Orthorhombic Ba2Sr2PbTe5 from first principles

Ba2Sr2PbTe5 was modelled from Sr4PbS5 (I4/mmm) by replacing S by Te, then replacing 50% of the Sr by Ba in an ordered pattern.

The geometry is from HSE06 (VASP, 520 eV cutoff) under symmetry constraints. Values from r2SCAN (VASP) follow a separate relaxation.

Computing times, on virtual CPUs of a shared Intel Xeon server
Method | k-points | One run
HSE06 (VASP) | 2×2×2 | not given
r2SCAN (VASP) | 3×3×3 | not given
GLLB-SC (GPAW) | 3×3×3 | 21 min on 4 CPUs
TASK (GPAW) | 3×3×3 | 11 min on 8 CPUs
HSE12s (VASP) | 2×2×2 | not given
One run is the wall time to compute the 20-atom cell from scratch, at fixed geometry with those k-points, plus any analysis of its bands, orbitals and charges, which differs between methods. Semilocal runs correct the energies, forces and stresses of HSE06 (VASP) for a coarse k-mesh, and a single run's time leaves them out.

Spin-orbit coupling is left out of the properties listed below, though the crystal holds Pb and Te. The HSE06 k-mesh is coarse, which can put its gap about 0.1 eV off.

The crystal is orthorhombic, Amm2 (No. 38), with a = 6.816 Å, b = 6.816 Å, c = 34.059 Å. Its sites are Te 2a (0, 0, 0.4973), 2b (1/2, 0, 0.9997), 2a (0, 0, 0.0988), 2b (1/2, 0, 0.5997), 2b (1/2, 0, 0.4043), 2a (0, 0, 0.9008), 2a (0, 0, 0.3009), 2b (1/2, 0, 0.7979), 2b (1/2, 0, 0.2003), 2a (0, 0, 0.7020); Sr 2a (0, 0, 0.2005), 2b (1/2, 0, 0.6996), 2a (0, 0, 0.8000), 2a (0, 0, 0.4006); Ba 2b (1/2, 0, 0.3009), 2b (1/2, 0, 0.9005), 2b (1/2, 0, 0.0992), 2a (0, 0, 0.5986); Pb 2a (0, 0, 0.9992), 2b (1/2, 0, 0.4993).

At 0 K, the machine-learned potential PET-MAD-S 1.6 finds it unstable, with imaginary vibration at the zone centre (down to 50i cm⁻¹). Its HSE06 energy of mixing from Sr4PbTe5 and Ba4PbTe5 in the I4/mmm structure is +14 meV/atom.

Band gap (eV): HSE06 gives 1.94, r2SCAN gives 1.67
Formation energy (eV/atom): HSE06 gives −1.664, r2SCAN gives −1.742
Volume per atom (Å³): HSE06 gives 39.55, r2SCAN gives 39.84
Harmonic-mean electron mass (m_e): r2SCAN gives 0.206

In HSE06 the valence edge is mainly Te p; the conduction edge is mainly Pb p. GLLB-SC in the program GPAW disagrees on the band gap, giving 2.56 eV.